Relaxed structures: SnWSeTe3

Hydrostatic pressure was applied to SnWSeTe3. The atoms and the lattice relaxed at each pressure.

SnWSeTe3 (P3m1), unstable to distortion according to a learned potential, relaxed in LDA (SIESTA):
{"group": "P3m1", "cell": {"a": 3.573, "c": 14.163}, "sites": [["Se", "1a", 0, 0, 0.1027], ["Sn", "1c", "2/3", "1/3", 0.2247], ["Te", "1a", 0, 0, 0.4007], ["Te", "1c", "2/3", "1/3", 0.6307], ["Te", "1c", "2/3", "1/3", 0.884], ["W", "1a", 0, 0, 0.7572]]}

SnWSeTe3 (P3m1), at 1 GPa, relaxed in rev-vdW-DF2 (VASP):
{"group": "P3m1", "cell": {"a": 3.586, "c": 14.278}, "sites": [["Se", "1a", 0, 0, 0.103], ["Sn", "1c", "2/3", "1/3", 0.2237], ["Te", "1a", 0, 0, 0.4006], ["Te", "1c", "2/3", "1/3", 0.6316], ["Te", "1c", "2/3", "1/3", 0.8837], ["W", "1a", 0, 0, 0.7574]]}

SnWSeTe3 (P3m1), at 1 GPa, relaxed in LDA (SIESTA):
{"group": "P3m1", "cell": {"a": 3.553, "c": 13.998}, "sites": [["Se", "1a", 0, 0, 0.1009], ["Sn", "1c", "2/3", "1/3", 0.2248], ["Te", "1a", 0, 0, 0.4018], ["Te", "1c", "2/3", "1/3", 0.6291], ["Te", "1c", "2/3", "1/3", 0.886], ["W", "1a", 0, 0, 0.7574]]}

SnWSeTe3 (P3m1), at 2 GPa, relaxed in rev-vdW-DF2 (VASP):
{"group": "P3m1", "cell": {"a": 3.566, "c": 14.107}, "sites": [["Se", "1a", 0, 0, 0.1013], ["Sn", "1c", "2/3", "1/3", 0.2238], ["Te", "1a", 0, 0, 0.4019], ["Te", "1c", "2/3", "1/3", 0.6299], ["Te", "1c", "2/3", "1/3", 0.8856], ["W", "1a", 0, 0, 0.7575]]}

SnWSeTe3 (P3m1), at 2 GPa, relaxed in LDA (SIESTA):
{"group": "P3m1", "cell": {"a": 3.535, "c": 13.871}, "sites": [["Se", "1a", 0, 0, 0.0995], ["Sn", "1c", "2/3", "1/3", 0.225], ["Te", "1a", 0, 0, 0.4026], ["Te", "1c", "2/3", "1/3", 0.6278], ["Te", "1c", "2/3", "1/3", 0.8876], ["W", "1a", 0, 0, 0.7575]]}

SnWSeTe3 (P3m1), at 3 GPa, relaxed in rev-vdW-DF2 (VASP):
{"group": "P3m1", "cell": {"a": 3.547, "c": 13.975}, "sites": [["Se", "1a", 0, 0, 0.1], ["Sn", "1c", "2/3", "1/3", 0.2239], ["Te", "1a", 0, 0, 0.4029], ["Te", "1c", "2/3", "1/3", 0.6284], ["Te", "1c", "2/3", "1/3", 0.8872], ["W", "1a", 0, 0, 0.7576]]}

SnWSeTe3 (P3m1), at 3 GPa, relaxed in LDA (SIESTA):
{"group": "P3m1", "cell": {"a": 3.518, "c": 13.772}, "sites": [["Se", "1a", 0, 0, 0.0984], ["Sn", "1c", "2/3", "1/3", 0.2252], ["Te", "1a", 0, 0, 0.4033], ["Te", "1c", "2/3", "1/3", 0.6266], ["Te", "1c", "2/3", "1/3", 0.8889], ["W", "1a", 0, 0, 0.7575]]}
